Relaxed structures: GaIn2NAs2

Films of GaIn2NAs2 with (100) faces were cut to different thicknesses. Each has the bulk's composition, and bare surfaces. Indices refer to the conventional cell of the ordered crystal (I-4m2). The in-plane lattice was held at the bulk's, and all atoms relaxed.

The (100) surface of GaIn2NAs2 (I-4m2), 4.0 Å film, relaxed in PBE (VASP):
12
Lattice="4.0051 0 0 0 16.9244 0 0 0 15.0049" pbc="T T F"
As 0 16.051 5.459
As 0 8.922 5.93
In 2.003 14.478 5.924
In 0 11.534 6.16
N 2.003 12.416 6.173
Ga 2.003 8.527 7.303
Ga 0 0.065 7.702
In 2.003 3.072 8.845
N 0 3.954 8.832
As 2.003 0.46 9.075
In 0 6.016 9.081
As 2.003 7.588 9.546

The (100) surface of GaIn2NAs2 (I-4m2), 6.0 Å film, relaxed in PBE (VASP):
18
Lattice="4.0051 0 0 0 16.9244 0 0 0 17.0098" pbc="T T F"
As 0 10.084 6.077
As 0 15.41 6.196
N 0 4.123 6.672
In 2.003 3.225 6.753
Ga 2.003 8.865 6.788
In 2.003 13.908 6.876
As 2.003 1.101 8.505
In 0 5.338 8.505
As 2.003 7.072 8.505
In 0 11.316 8.505
N 2.003 12.459 8.505
Ga 0 16.498 8.505
In 2.003 13.908 10.134
Ga 2.003 8.865 10.222
In 2.003 3.225 10.257
N 0 4.123 10.338
As 0 15.41 10.814
As 0 10.084 10.933

The (100) surface of GaIn2NAs2 (I-4m2), 8.0 Å film, relaxed in PBE (VASP):
24
Lattice="4.0051 0 0 0 16.9244 0 0 0 19.0147" pbc="T T F"
As 0 15.046 6.137
As 0 10.216 6.392
In 2.003 3.442 6.486
N 0 4.292 6.486
Ga 2.003 8.985 7.087
In 2.003 13.798 7.249
As 2.003 1.218 7.995
Ga 0 16.664 8.028
In 0 5.429 8.321
As 2.003 7.112 8.668
In 0 11.328 8.86
N 2.003 12.478 8.943
N 0 4.016 10.072
In 2.003 2.866 10.154
As 0 15.574 10.346
In 2.003 13.891 10.694
Ga 2.003 8.202 10.987
As 0 9.68 11.02
In 0 5.336 11.765
Ga 0 0.523 11.927
In 0 11.904 12.529
N 2.003 12.755 12.529
As 2.003 1.754 12.623
As 2.003 6.584 12.878
